Relaxed structures: SrHOI

Films of SrHOI with (11-20) faces were cut to different thicknesses. Each has the bulk's composition, and bare surfaces. Indices refer to the conventional cell of the ordered crystal (P63mc). The in-plane lattice was held at the bulk's, and all atoms relaxed.

SrHOI (P63mc), relaxed in r2SCAN+D4:
{"group": "P6_3mc", "cell": {"a": 4.261, "c": 11.462}, "sites": [["H", "2a", 0, 0, 0.1375], ["I", "2b", "1/3", "2/3", 0.3003], ["O", "2a", 0, 0, 0.053], ["Sr", "2b", "1/3", "2/3", 0.002]]}

The (11-20) surface of SrHOI (P63mc), 4.2 Å film, relaxed in HSE06:
16
Lattice="11.5908 0 0 0 7.4023 0 0 0 15.1062" pbc="T T F"
I 8.082 1.05 6.035
I 2.287 6.352 6.035
H 9.986 3.515 6.419
H 4.19 3.888 6.419
O 10.889 3.44 6.73
O 5.094 3.962 6.73
Sr 0.103 1.263 6.852
Sr 5.899 6.139 6.852
Sr 5.899 2.438 8.254
Sr 0.103 4.964 8.254
O 5.094 0.261 8.376
O 10.889 7.141 8.376
H 4.19 0.186 8.688
H 9.986 7.216 8.688
I 2.287 2.651 9.071
I 8.082 4.751 9.071

The (11-20) surface of SrHOI (P63mc), 4.2 Å film, relaxed in PBEsol:
16
Lattice="11.3887 0 0 0 7.2963 0 0 0 15.1062" pbc="T T F"
I 7.998 1.081 6.116
I 2.304 6.215 6.116
H 9.744 3.455 6.558
H 4.05 3.841 6.558
Sr 0.115 1.247 6.802
O 10.696 3.415 6.763
O 5.002 3.881 6.763
Sr 5.809 6.049 6.802
O 5.002 0.233 8.344
Sr 5.809 2.401 8.304
Sr 0.115 4.896 8.304
O 10.696 7.063 8.344
H 4.05 0.193 8.548
H 9.744 7.104 8.548
I 2.304 2.567 8.99
I 7.998 4.729 8.99

The (11-20) surface of SrHOI (P63mc), 4.2 Å film, relaxed in r2SCAN:
16
Lattice="11.5115 0 0 0 7.4083 0 0 0 15.1062" pbc="T T F"
I 8.058 1.055 6.077
I 2.302 6.353 6.077
H 9.9 3.56 6.452
H 4.144 3.848 6.452
O 10.817 3.481 6.731
O 5.061 3.927 6.731
Sr 0.087 1.284 6.809
Sr 5.843 6.124 6.809
Sr 5.843 2.42 8.297
Sr 0.087 4.988 8.297
O 5.061 0.223 8.375
O 10.817 7.186 8.375
H 4.144 0.144 8.654
H 9.9 7.265 8.654
I 2.302 2.649 9.029
I 8.058 4.76 9.029

The (11-20) surface of SrHOI (P63mc), 4.2 Å film, relaxed in r2SCAN+D4:
16
Lattice="11.4612 0 0 0 7.3809 0 0 0 15.1062" pbc="T T F"
I 8.025 1.049 6.079
I 2.295 6.332 6.079
H 9.859 3.577 6.436
H 4.128 3.804 6.436
O 10.773 3.491 6.721
O 5.042 3.89 6.721
Sr 0.079 1.29 6.796
Sr 5.81 6.091 6.796
Sr 5.81 2.4 8.31
Sr 0.079 4.98 8.31
O 5.042 0.199 8.385
O 10.773 7.182 8.385
H 4.128 0.113 8.67
H 9.859 7.267 8.67
I 2.295 2.642 9.028
I 8.025 4.739 9.028

The (11-20) surface of SrHOI (P63mc), 6.3 Å film, relaxed in HSE06:
24
Lattice="11.5908 0 0 0 7.4023 0 0 0 17.2125" pbc="T T F"
I 8.054 0.989 5.91
I 2.259 6.413 5.91
Sr 11.406 1.224 6.604
H 4.311 3.655 6.572
H 10.107 3.747 6.572
Sr 5.61 6.178 6.604
O 10.986 3.484 6.853
O 5.19 3.918 6.853
O 5.139 0.083 8.606
H 4.19 0.266 8.606
I 2.321 2.318 8.606
Sr 6.019 2.513 8.606
Sr 0.223 4.89 8.606
I 8.117 5.084 8.606
H 9.985 7.137 8.606
O 10.935 7.319 8.606
O 10.986 3.484 10.359
O 5.19 3.918 10.359
Sr 11.406 1.224 10.608
H 4.311 3.655 10.641
H 10.107 3.747 10.641
Sr 5.61 6.178 10.608
I 8.054 0.989 11.303
I 2.259 6.413 11.303

The (11-20) surface of SrHOI (P63mc), 6.3 Å film, relaxed in PBEsol:
24
Lattice="11.3887 0 0 0 7.2963 0 0 0 17.2125" pbc="T T F"
I 7.938 1.007 6.003
I 2.244 6.289 6.003
Sr 11.227 1.218 6.622
Sr 5.533 6.079 6.622
H 4.171 3.609 6.681
H 9.866 3.687 6.681
O 10.794 3.459 6.871
O 5.1 3.837 6.871
O 5.049 0.061 8.606
H 4.084 0.248 8.606
I 2.319 2.287 8.606
Sr 5.947 2.446 8.606
Sr 0.253 4.85 8.606
I 8.013 5.01 8.606
H 9.778 7.048 8.606
O 10.744 7.235 8.606
O 10.794 3.459 10.341
O 5.1 3.837 10.341
H 4.171 3.609 10.532
H 9.866 3.687 10.532
Sr 11.227 1.218 10.591
Sr 5.533 6.079 10.591
I 7.938 1.007 11.209
I 2.244 6.289 11.209

The (11-20) surface of SrHOI (P63mc), 6.3 Å film, relaxed in r2SCAN:
24
Lattice="11.5115 0 0 0 7.4083 0 0 0 17.2125" pbc="T T F"
I 8.004 1.021 5.961
I 2.249 6.387 5.961
Sr 11.344 1.246 6.602
H 4.264 3.65 6.581
H 10.019 3.758 6.581
Sr 5.589 6.162 6.602
O 10.91 3.509 6.845
O 5.155 3.899 6.845
O 5.101 0.051 8.606
H 4.145 0.217 8.606
I 2.325 2.349 8.606
Sr 5.968 2.482 8.606
Sr 0.212 4.926 8.606
I 8.081 5.059 8.606
H 9.901 7.192 8.606
O 10.856 7.358 8.606
O 10.91 3.509 10.367
O 5.155 3.899 10.367
Sr 11.344 1.246 10.611
H 4.264 3.65 10.632
H 10.019 3.758 10.632
Sr 5.589 6.162 10.611
I 8.004 1.021 11.252
I 2.249 6.387 11.252

The (11-20) surface of SrHOI (P63mc), 6.3 Å film, relaxed in r2SCAN+D4:
24
Lattice="11.4612 0 0 0 7.3809 0 0 0 17.2125" pbc="T T F"
I 7.971 1.021 5.973
I 2.241 6.359 5.973
Sr 11.3 1.253 6.6
H 4.239 3.621 6.581
H 9.97 3.76 6.581
Sr 5.569 6.128 6.6
O 10.863 3.513 6.84
O 5.133 3.868 6.84
O 5.076 0.034 8.606
H 4.12 0.196 8.606
I 2.321 2.349 8.606
Sr 5.942 2.458 8.606
Sr 0.212 4.922 8.606
I 8.052 5.032 8.606
H 9.851 7.185 8.606
O 10.806 7.346 8.606
O 10.863 3.513 10.372
O 5.133 3.868 10.372
Sr 11.3 1.253 10.612
H 4.239 3.621 10.631
H 9.97 3.76 10.631
Sr 5.569 6.128 10.612
I 7.971 1.021 11.239
I 2.241 6.359 11.239

The (11-20) surface of SrHOI (P63mc), 8.4 Å film, relaxed in HSE06:
32
Lattice="11.5908 0 0 0 7.4023 0 0 0 19.3187" pbc="T T F"
I 7.959 1.055 5.886
I 2.164 6.347 5.886
H 10.02 3.633 6.637
H 4.224 3.769 6.637
Sr 11.343 1.14 6.664
Sr 5.547 6.262 6.664
O 10.909 3.391 6.906
O 5.114 4.011 6.906
I 2.382 2.33 8.477
Sr 5.986 2.518 8.527
Sr 0.191 4.885 8.527
I 8.177 5.072 8.477
O 5.235 0.084 8.716
O 11.031 7.318 8.716
H 4.287 0.188 8.867
H 10.082 7.215 8.867
H 10.082 3.514 10.452
H 4.287 3.889 10.452
O 11.031 3.617 10.603
O 5.235 3.785 10.603
Sr 0.191 1.183 10.791
I 8.177 1.371 10.841
I 2.382 6.032 10.841
Sr 5.986 6.219 10.791
O 5.114 0.31 12.413
O 10.909 7.092 12.413
H 4.224 0.068 12.681
Sr 5.547 2.561 12.655
Sr 11.343 4.842 12.655
H 10.02 7.335 12.681
I 2.164 2.646 13.433
I 7.959 4.757 13.433

The (11-20) surface of SrHOI (P63mc), 8.4 Å film, relaxed in PBEsol:
32
Lattice="11.3887 0 0 0 7.2963 0 0 0 19.3187" pbc="T T F"
I 7.857 1.077 5.991
I 2.163 6.219 5.991
Sr 11.17 1.121 6.685
H 9.789 3.562 6.723
H 4.094 3.734 6.723
Sr 5.476 6.176 6.685
O 10.721 3.353 6.923
O 5.026 3.943 6.923
I 2.37 2.299 8.488
Sr 5.887 2.47 8.547
Sr 0.193 4.826 8.547
I 8.065 4.998 8.488
O 5.139 0.069 8.727
O 10.833 7.227 8.727
H 4.174 0.176 8.874
H 9.868 7.12 8.874
H 9.868 3.472 10.445
H 4.174 3.824 10.445
O 10.833 3.579 10.592
O 5.139 3.717 10.592
Sr 0.193 1.178 10.772
I 8.065 1.349 10.831
I 2.37 5.947 10.831
Sr 5.887 6.118 10.772
O 5.026 0.295 12.396
O 10.721 7.002 12.396
H 4.094 0.086 12.596
Sr 5.476 2.527 12.634
Sr 11.17 4.769 12.634
H 9.789 7.21 12.596
I 2.163 2.571 13.328
I 7.857 4.725 13.328

The (11-20) surface of SrHOI (P63mc), 8.4 Å film, relaxed in r2SCAN:
32
Lattice="11.5115 0 0 0 7.4083 0 0 0 19.3187" pbc="T T F"
I 7.921 1.088 5.927
I 2.166 6.321 5.927
H 9.938 3.628 6.633
H 4.183 3.781 6.633
Sr 11.285 1.148 6.657
Sr 5.529 6.26 6.657
O 10.838 3.403 6.893
O 5.082 4.006 6.893
I 2.376 2.347 8.487
Sr 5.93 2.505 8.53
Sr 0.174 4.904 8.53
I 8.132 5.061 8.487
O 5.194 0.067 8.715
O 10.95 7.341 8.715
H 4.241 0.164 8.86
H 9.997 7.245 8.86
H 9.997 3.541 10.458
H 4.241 3.868 10.458
O 10.95 3.637 10.604
O 5.194 3.772 10.604
Sr 0.174 1.199 10.789
I 8.132 1.357 10.832
I 2.376 6.051 10.832
Sr 5.93 6.209 10.789
O 5.082 0.301 12.426
O 10.838 7.107 12.426
H 4.183 0.076 12.686
Sr 5.529 2.556 12.662
Sr 11.285 4.852 12.662
H 9.938 7.332 12.686
I 2.166 2.617 13.392
I 7.921 4.792 13.392

The (11-20) surface of SrHOI (P63mc), 8.4 Å film, relaxed in r2SCAN+D4:
32
Lattice="11.4612 0 0 0 7.3809 0 0 0 19.3187" pbc="T T F"
I 7.893 1.086 5.941
I 2.162 6.295 5.941
H 9.893 3.627 6.625
H 4.162 3.754 6.625
Sr 11.241 1.152 6.657
Sr 5.511 6.229 6.657
O 10.793 3.405 6.883
O 5.063 3.976 6.883
I 2.369 2.344 8.495
Sr 5.901 2.486 8.532
Sr 0.17 4.895 8.532
I 8.1 5.036 8.495
O 5.167 0.056 8.715
O 10.897 7.325 8.715
H 4.214 0.149 8.858
H 9.944 7.232 8.858
H 9.944 3.542 10.461
H 4.214 3.839 10.461
O 10.897 3.634 10.604
O 5.167 3.746 10.604
Sr 0.17 1.204 10.787
I 8.1 1.346 10.824
I 2.369 6.035 10.824
Sr 5.901 6.177 10.787
O 5.063 0.285 12.436
O 10.793 7.096 12.436
H 4.162 0.064 12.693
Sr 5.511 2.538 12.662
Sr 11.241 4.842 12.662
H 9.893 7.317 12.693
I 2.162 2.604 13.378
I 7.893 4.777 13.378

The (11-20) surface of SrHOI (P63mc), 10.5 Å film, relaxed in HSE06:
40
Lattice="11.5908 0 0 0 7.4023 0 0 0 21.4249" pbc="T T F"
I 7.919 1.081 5.847
I 2.123 6.322 5.847
Sr 11.302 1.104 6.629
Sr 5.506 6.298 6.629
H 9.954 3.571 6.74
H 4.159 3.832 6.74
O 10.855 3.337 6.975
O 5.06 4.065 6.975
I 2.34 2.313 8.422
I 8.136 5.09 8.422
Sr 5.964 2.545 8.558
Sr 0.169 4.857 8.558
O 5.211 0.117 8.698
O 11.007 7.286 8.698
H 4.259 0.217 8.826
H 10.054 7.185 8.826
Sr 0.117 1.233 10.712
I 8.266 1.302 10.712
H 4.378 3.715 10.712
O 5.343 3.701 10.712
H 10.174 3.688 10.712
O 11.138 3.702 10.712
I 2.471 6.1 10.712
Sr 5.912 6.17 10.712
H 4.259 0.217 12.599
H 10.054 7.185 12.599
O 5.211 0.117 12.727
O 11.007 7.286 12.727
Sr 5.964 2.545 12.867
Sr 0.169 4.857 12.867
I 2.34 2.313 13.003
I 8.136 5.09 13.003
O 10.855 3.337 14.45
O 5.06 4.065 14.45
H 9.954 3.571 14.685
H 4.159 3.832 14.685
Sr 11.302 1.104 14.796
Sr 5.506 6.298 14.796
I 7.919 1.081 15.578
I 2.123 6.322 15.578

The (11-20) surface of SrHOI (P63mc), 10.5 Å film, relaxed in PBEsol:
40
Lattice="11.3887 0 0 0 7.2963 0 0 0 21.4249" pbc="T T F"
I 7.82 1.104 5.971
I 2.126 6.192 5.971
Sr 11.135 1.087 6.666
Sr 5.441 6.209 6.666
H 9.734 3.503 6.824
H 4.039 3.793 6.824
O 10.672 3.302 7.001
O 4.978 3.994 7.001
I 2.331 2.285 8.463
I 8.026 5.011 8.463
Sr 5.864 2.495 8.587
Sr 0.17 4.802 8.587
O 5.114 0.1 8.719
O 10.809 7.196 8.719
H 4.145 0.2 8.845
H 9.839 7.097 8.845
Sr 0.114 1.225 10.712
I 8.14 1.274 10.712
O 5.237 3.636 10.712
H 9.951 3.64 10.712
H 4.256 3.656 10.712
O 10.931 3.661 10.712
I 2.445 6.022 10.712
Sr 5.809 6.071 10.712
H 4.145 0.2 12.58
H 9.839 7.097 12.58
O 5.114 0.1 12.706
O 10.809 7.196 12.706
Sr 5.864 2.495 12.838
Sr 0.17 4.802 12.838
I 2.331 2.285 12.962
I 8.026 5.011 12.962
O 10.672 3.302 14.424
O 4.978 3.994 14.424
H 9.734 3.503 14.601
H 4.039 3.793 14.601
Sr 11.135 1.087 14.759
Sr 5.441 6.209 14.759
I 7.82 1.104 15.454
I 2.126 6.192 15.454

The (11-20) surface of SrHOI (P63mc), 10.5 Å film, relaxed in r2SCAN:
40
Lattice="11.5115 0 0 0 7.4083 0 0 0 21.4249" pbc="T T F"
I 7.88 1.119 5.89
I 2.125 6.29 5.89
Sr 11.247 1.109 6.622
Sr 5.491 6.299 6.622
H 9.879 3.563 6.728
H 4.124 3.845 6.728
O 10.788 3.346 6.96
O 5.033 4.062 6.96
I 2.341 2.331 8.436
I 8.097 5.077 8.436
Sr 5.907 2.535 8.561
Sr 0.151 4.874 8.561
O 5.173 0.101 8.695
O 10.929 7.307 8.695
H 4.216 0.194 8.818
H 9.972 7.215 8.818
Sr 0.109 1.245 10.712
I 8.207 1.298 10.712
H 4.324 3.711 10.712
O 5.292 3.697 10.712
H 10.08 3.697 10.712
O 11.048 3.712 10.712
I 2.451 6.11 10.712
Sr 5.864 6.164 10.712
H 4.216 0.194 12.607
H 9.972 7.215 12.607
O 5.173 0.101 12.73
O 10.929 7.307 12.73
Sr 5.907 2.535 12.864
Sr 0.151 4.874 12.864
I 2.341 2.331 12.989
I 8.097 5.077 12.989
O 10.788 3.346 14.465
O 5.033 4.062 14.465
H 9.879 3.563 14.697
H 4.124 3.845 14.697
Sr 11.247 1.109 14.803
Sr 5.491 6.299 14.803
I 7.88 1.119 15.535
I 2.125 6.29 15.535

The (11-20) surface of SrHOI (P63mc), 10.5 Å film, relaxed in r2SCAN+D4:
40
Lattice="11.4612 0 0 0 7.3809 0 0 0 21.4249" pbc="T T F"
I 7.851 1.121 5.909
I 2.121 6.26 5.909
Sr 11.204 1.111 6.625
Sr 5.474 6.27 6.625
H 9.837 3.565 6.72
H 4.107 3.816 6.72
O 10.745 3.347 6.953
O 5.015 4.034 6.953
I 2.336 2.327 8.449
I 8.067 5.054 8.449
Sr 5.879 2.518 8.566
Sr 0.149 4.863 8.566
O 5.147 0.092 8.697
O 10.878 7.289 8.697
H 4.19 0.183 8.819
H 9.921 7.198 8.819
Sr 0.106 1.245 10.712
I 8.172 1.29 10.712
H 4.295 3.689 10.712
O 5.263 3.677 10.712
H 10.025 3.691 10.712
O 10.993 3.704 10.712
I 2.441 6.091 10.712
Sr 5.837 6.136 10.712
H 4.19 0.183 12.606
H 9.921 7.198 12.606
O 5.147 0.092 12.728
O 10.878 7.289 12.728
Sr 5.879 2.518 12.859
Sr 0.149 4.863 12.859
I 2.336 2.327 12.976
I 8.067 5.054 12.976
O 10.745 3.347 14.472
O 5.015 4.034 14.472
H 9.837 3.565 14.705
H 4.107 3.816 14.705
Sr 11.204 1.111 14.8
Sr 5.474 6.27 14.8
I 7.851 1.121 15.515
I 2.121 6.26 15.515
